Relaxed structures: Mg3ZnSn2O8

One point defect at a time was put into Mg3ZnSn2O8: O vacancy (next to 3 Mg and 1 Sn); Zn-on-Mg antisite (4-fold site); Mg interstitial. The perfect cell has 28 atoms. Its lattice was held, and the atoms relaxed.

Mg3ZnSn2O8 (Imm2), relaxed in HSE06:
{"group": "Imm2", "cell": {"a": 6.03, "b": 6.21, "c": 8.595}, "sites": [["Mg", "2b", 0, 0.5, 0.2375], ["Mg", "4c", 0.2486, 0, 0.1247], ["O", "4c", 0.2322, 0, 0.8782], ["O", "4c", 0.2324, 0.5, 0.8707], ["O", "4d", 0, 0.232, 0.1099], ["O", "4d", 0, 0.2692, 0.6397], ["Sn", "4d", 0, 0.2496, 0.8754], ["Zn", "2a", 0, 0, 0.5153]]}

A neutral O vacancy (next to 3 Mg and 1 Sn) in Mg3ZnSn2O8 (Imm2), 28-atom cell, relaxed in HSE06:
27
Lattice="0 6.0303 0 6.21 0 0 0 0 -8.5948" pbc="T T T"
Sn 1.618 0 -7.784
O 3.198 1.431 -7.459
O 6.171 1.444 -7.549
O 3.198 4.6 -7.459
O 6.171 4.586 -7.549
Sn 4.712 0 -7.448
Mg 6.191 3.015 -6.33
O 1.654 0 -5.649
O 4.534 0 -5.425
Mg 3.055 1.504 -5.402
Mg 3.055 4.526 -5.402
O 1.636 3.015 -5.205
O 4.522 3.015 -5.233
Zn 0.06 0 -4.488
Sn 4.651 3.015 -3.257
O 3.087 1.61 -3.233
Sn 1.543 3.015 -3.195
O 3.087 4.42 -3.233
O 0.003 1.598 -3.139
O 0.003 4.432 -3.139
Mg 3.3 0 -2.112
O 1.404 3.015 -1.161
O 4.71 3.015 -1.232
Mg 6.101 1.586 -1.001
Mg 6.101 4.444 -1.001
O 4.849 0 -0.927
Zn 3.1 3.015 -0.064

A neutral O vacancy (next to 3 Mg and 1 Sn) in Mg3ZnSn2O8 (Imm2), 28-atom cell, relaxed in PBEsol:
27
Lattice="0 6.0331 0 6.2288 0 0 0 0 -8.6077" pbc="T T T"
Sn 1.624 0 -7.8
O 6.194 1.453 -7.566
O 6.194 4.58 -7.566
Sn 4.728 0 -7.457
O 3.208 1.448 -7.469
O 3.208 4.585 -7.469
Mg 6.211 3.017 -6.333
O 1.657 0 -5.649
O 4.547 0 -5.42
Mg 3.062 1.506 -5.406
Mg 3.062 4.527 -5.406
O 4.53 3.017 -5.253
O 1.644 3.017 -5.222
Zn 0.062 0 -4.505
Sn 4.665 3.017 -3.265
O 3.095 1.6 -3.244
Sn 1.547 3.017 -3.202
O 3.095 4.433 -3.244
O 0.004 1.58 -3.142
O 0.004 4.453 -3.142
Mg 3.299 0 -2.1
O 4.721 3.017 -1.225
O 1.411 3.017 -1.149
Mg 6.12 1.584 -1.005
Mg 6.12 4.449 -1.005
O 4.868 0 -0.933
Zn 3.11 3.017 -0.074

A neutral O vacancy (next to 3 Mg and 1 Sn) in Mg3ZnSn2O8 (Imm2), 28-atom cell, relaxed in r2SCAN:
27
Lattice="0 6.0268 0 6.2178 0 0 0 0 -8.5917" pbc="T T T"
Sn 1.623 0 -7.793
O 3.203 1.438 -7.454
O 6.182 1.447 -7.549
O 3.203 4.589 -7.454
O 6.182 4.579 -7.549
Sn 4.72 0 -7.441
Mg 6.201 3.013 -6.328
O 1.655 0 -5.644
O 4.538 0 -5.412
Mg 3.056 1.503 -5.398
Mg 3.056 4.523 -5.398
O 1.639 3.013 -5.21
O 4.526 3.013 -5.24
Zn 0.063 0 -4.49
Sn 4.657 3.013 -3.258
O 3.09 1.604 -3.236
Sn 1.544 3.013 -3.195
O 3.09 4.423 -3.236
O 0.003 1.587 -3.136
O 0.003 4.439 -3.136
Mg 3.299 0 -2.106
O 1.406 3.013 -1.152
O 4.713 3.013 -1.225
Mg 6.107 1.584 -1.001
Mg 6.107 4.443 -1.001
O 4.856 0 -0.929
Zn 3.103 3.013 -0.065

A neutral O vacancy (next to 3 Mg and 1 Sn) in Mg3ZnSn2O8 (Imm2), 28-atom cell, relaxed in r2SCAN+D3(BJ)-ATM:
27
Lattice="0 6.0083 0 6.2047 0 0 0 0 -8.5671" pbc="T T T"
Sn 1.622 0 -7.776
O 6.174 1.444 -7.529
O 6.174 4.565 -7.529
Sn 4.712 0 -7.418
O 3.196 1.435 -7.432
O 3.196 4.573 -7.432
Mg 6.19 3.004 -6.311
O 1.651 0 -5.629
O 4.529 0 -5.393
Mg 3.049 1.498 -5.382
Mg 3.049 4.511 -5.382
O 1.636 3.004 -5.199
O 4.517 3.004 -5.229
Zn 0.065 0 -4.476
O 3.082 1.596 -3.227
Sn 1.541 3.004 -3.186
Sn 4.646 3.004 -3.249
O 3.082 4.413 -3.227
O 0.003 1.579 -3.127
O 0.003 4.429 -3.127
Mg 3.279 0 -2.09
O 4.703 3.004 -1.219
O 1.403 3.004 -1.146
Mg 6.096 1.577 -1
Mg 6.096 4.431 -1
O 4.843 0 -0.928
Zn 3.096 3.004 -0.065

A neutral Zn-on-Mg antisite (4-fold site) in Mg3ZnSn2O8 (Imm2), 28-atom cell, relaxed in HSE06:
28
Lattice="0 6.0303 0 6.21 0 0 0 0 -8.5948" pbc="T T T"
O 0 1.399 -7.553
O 0 4.632 -7.553
Sn 1.551 0 -7.522
Sn 4.659 0 -7.522
O 3.105 1.4 -7.485
O 3.105 4.63 -7.485
Mg 0 3.015 -6.339
O 1.67 0 -5.499
O 4.54 0 -5.499
Mg 3.105 1.513 -5.367
Mg 3.105 4.517 -5.367
O 1.665 3.015 -5.241
O 4.545 3.015 -5.241
Zn 0 0 -4.421
O 3.105 1.615 -3.253
O 3.105 4.415 -3.253
O 0 1.616 -3.186
Sn 1.554 3.015 -3.225
Sn 4.656 3.015 -3.225
O 0 4.415 -3.186
Zn 3.105 0 -2.017
O 1.431 3.015 -1.2
O 4.779 3.015 -1.2
Mg 0 1.505 -1.076
Mg 0 4.525 -1.076
O 1.434 0 -0.948
O 4.776 0 -0.948
Zn 3.105 3.015 -0.14

A neutral Zn-on-Mg antisite (4-fold site) in Mg3ZnSn2O8 (Imm2), 28-atom cell, relaxed in PBEsol:
28
Lattice="0 6.0331 0 6.2288 0 0 0 0 -8.6077" pbc="T T T"
O 0 1.41 -7.573
O 0 4.623 -7.573
Sn 1.557 0 -7.537
Sn 4.672 0 -7.537
O 3.114 1.419 -7.496
O 3.114 4.614 -7.496
Mg 0 3.017 -6.341
O 1.674 0 -5.497
O 4.555 0 -5.497
Mg 3.114 1.514 -5.372
Mg 3.114 4.519 -5.372
O 1.676 3.017 -5.255
O 4.553 3.017 -5.255
Zn 0 0 -4.438
O 3.114 1.598 -3.254
O 3.114 4.435 -3.254
O 0 1.6 -3.19
Sn 1.56 3.017 -3.227
Sn 4.669 3.017 -3.227
O 0 4.434 -3.19
Zn 3.114 0 -2.007
O 1.434 3.017 -1.187
O 4.795 3.017 -1.187
Mg 0 1.504 -1.079
Mg 0 4.529 -1.079
O 1.439 0 -0.965
O 4.79 0 -0.965
Zn 3.114 3.017 -0.154

A neutral Zn-on-Mg antisite (4-fold site) in Mg3ZnSn2O8 (Imm2), 28-atom cell, relaxed in r2SCAN:
28
Lattice="0 6.0268 0 6.2178 0 0 0 0 -8.5917" pbc="T T T"
O 0 1.403 -7.555
O 0 4.623 -7.555
Sn 1.554 0 -7.521
Sn 4.664 0 -7.521
O 3.109 1.409 -7.481
O 3.109 4.618 -7.481
Mg 0 3.013 -6.338
O 1.672 0 -5.489
O 4.546 0 -5.489
Mg 3.109 1.512 -5.364
Mg 3.109 4.514 -5.364
O 1.669 3.013 -5.245
O 4.549 3.013 -5.245
Zn 0 0 -4.42
O 3.109 1.605 -3.251
O 3.109 4.422 -3.251
O 0 1.606 -3.182
Sn 1.556 3.013 -3.223
Sn 4.661 3.013 -3.223
O 0 4.421 -3.182
Zn 3.109 0 -2.013
O 1.432 3.013 -1.19
O 4.786 3.013 -1.19
Mg 0 1.503 -1.076
Mg 0 4.524 -1.076
O 1.436 0 -0.957
O 4.782 0 -0.957
Zn 3.109 3.013 -0.144

A neutral Zn-on-Mg antisite (4-fold site) in Mg3ZnSn2O8 (Imm2), 28-atom cell, relaxed in r2SCAN+D3(BJ)-ATM:
28
Lattice="0 6.0083 0 6.2047 0 0 0 0 -8.5671" pbc="T T T"
Sn 1.551 0 -7.499
Sn 4.654 0 -7.499
O 0 1.401 -7.534
O 3.102 1.407 -7.459
O 0 4.607 -7.534
O 3.102 4.601 -7.459
Mg 0 3.004 -6.32
O 1.669 0 -5.47
O 4.536 0 -5.47
Mg 3.102 1.508 -5.349
Mg 3.102 4.5 -5.349
O 1.665 3.004 -5.234
O 4.54 3.004 -5.234
Zn 0 0 -4.407
O 0 1.599 -3.173
O 3.102 1.598 -3.243
Sn 1.553 3.004 -3.214
Sn 4.652 3.004 -3.214
O 0 4.41 -3.173
O 3.102 4.41 -3.243
Zn 3.102 0 -2.008
O 1.429 3.004 -1.184
O 4.776 3.004 -1.184
Mg 0 1.499 -1.073
Mg 0 4.51 -1.073
O 1.432 0 -0.957
O 4.772 0 -0.957
Zn 3.102 3.004 -0.142

A neutral Mg interstitial in Mg3ZnSn2O8 (Imm2), 28-atom cell, relaxed in HSE06:
29
Lattice="0 6.0303 0 6.21 0 0 0 0 -8.5948" pbc="T T T"
Sn 1.959 3.378 -7.672
O 3.194 1.576 -7.464
O 6.133 1.562 -7.549
O 6.12 4.756 -7.547
Mg 1.505 0.247 -7.426
Sn 4.709 0.151 -7.415
O 3.151 4.932 -7.304
Mg 5.9 3.122 -6.349
O 1.677 0.178 -5.398
O 4.552 0.177 -5.369
Mg 3.062 1.578 -5.296
O 1.571 3.14 -5.267
Mg 3.068 4.79 -5.26
O 4.384 3.143 -5.207
Zn 0.051 0.122 -4.423
Sn 1.524 3.097 -3.271
O 3.09 4.453 -3.267
O 6.198 1.726 -3.178
Sn 4.683 3.126 -3.248
O 0.002 4.532 -3.168
O 3.116 1.7 -3.104
Mg 2.964 5.899 -2.055
O 1.553 3.064 -1.263
O 4.874 3.167 -1.245
Mg 6.155 4.763 -1.064
Mg 0.066 1.592 -1.046
O 1.423 0.122 -0.914
O 4.614 0.26 -0.949
Zn 3.401 2.012 -0.836

A neutral Mg interstitial in Mg3ZnSn2O8 (Imm2), 28-atom cell, relaxed in PBEsol:
29
Lattice="0 6.0331 0 6.2288 0 0 0 0 -8.6077" pbc="T T T"
Sn 1.955 3.377 -7.695
O 6.18 1.58 -7.56
O 6.174 4.739 -7.558
O 3.208 1.573 -7.468
Sn 4.744 0.148 -7.422
Mg 1.526 0.245 -7.443
O 3.167 4.933 -7.315
Mg 5.915 3.121 -6.335
O 1.678 0.175 -5.406
O 4.571 0.173 -5.364
Mg 3.069 1.577 -5.305
O 1.566 3.141 -5.306
Mg 3.074 4.785 -5.274
O 4.376 3.143 -5.22
Zn 0.055 0.12 -4.44
Sn 1.518 3.097 -3.288
O 3.09 4.462 -3.278
O 6.206 1.707 -3.184
Sn 4.686 3.125 -3.249
O 6.219 4.55 -3.179
O 3.117 1.689 -3.106
Mg 2.977 5.902 -2.045
O 1.533 3.082 -1.261
O 4.881 3.176 -1.231
Mg 0.063 1.595 -1.051
Mg 6.183 4.766 -1.075
O 4.643 0.263 -0.954
O 1.43 0.128 -0.91
Zn 3.409 2.024 -0.819

A neutral Mg interstitial in Mg3ZnSn2O8 (Imm2), 28-atom cell, relaxed in r2SCAN:
29
Lattice="0 6.0268 0 6.2178 0 0 0 0 -8.5917" pbc="T T T"
Sn 1.968 3.374 -7.683
O 3.202 1.565 -7.45
O 6.152 1.565 -7.545
O 6.15 4.745 -7.544
Sn 4.726 0.145 -7.408
Mg 1.515 0.245 -7.424
O 3.159 4.928 -7.299
Mg 5.917 3.119 -6.339
O 1.678 0.177 -5.394
O 4.559 0.172 -5.355
Mg 3.068 1.575 -5.295
O 1.571 3.139 -5.281
Mg 3.071 4.783 -5.261
O 4.386 3.14 -5.212
Zn 0.052 0.121 -4.424
Sn 1.516 3.096 -3.278
O 3.087 4.455 -3.27
O 6.196 1.715 -3.176
Sn 4.68 3.125 -3.244
O 6.21 4.54 -3.169
O 3.113 1.694 -3.103
Mg 2.973 5.902 -2.057
O 1.526 3.08 -1.265
O 4.868 3.168 -1.232
Mg 6.17 4.759 -1.069
O 4.629 0.258 -0.952
Mg 0.06 1.592 -1.047
O 1.433 0.132 -0.913
Zn 3.399 2.009 -0.822

A neutral Mg interstitial in Mg3ZnSn2O8 (Imm2), 28-atom cell, relaxed in r2SCAN+D3(BJ)-ATM:
29
Lattice="0 6.0083 0 6.2047 0 0 0 0 -8.5671" pbc="T T T"
Sn 1.964 3.362 -7.66
O 6.143 1.563 -7.523
O 6.144 4.73 -7.522
Sn 4.72 0.145 -7.386
Mg 1.515 0.245 -7.403
O 3.2 1.56 -7.425
O 3.156 4.911 -7.281
Mg 5.904 3.111 -6.32
O 1.675 0.175 -5.378
O 4.55 0.17 -5.337
Mg 3.063 1.569 -5.279
O 1.566 3.128 -5.272
O 4.375 3.13 -5.198
Mg 3.066 4.767 -5.248
Zn 0.053 0.12 -4.41
Sn 1.51 3.085 -3.272
O 3.078 4.441 -3.263
O 6.18 1.706 -3.165
Sn 4.668 3.115 -3.233
O 6.194 4.529 -3.161
O 3.104 1.685 -3.093
Mg 2.972 5.879 -2.049
O 1.514 3.081 -1.264
O 4.85 3.162 -1.222
Mg 6.161 4.746 -1.067
O 4.625 0.255 -0.952
Mg 0.057 1.591 -1.042
O 1.436 0.14 -0.91
Zn 3.382 1.999 -0.821
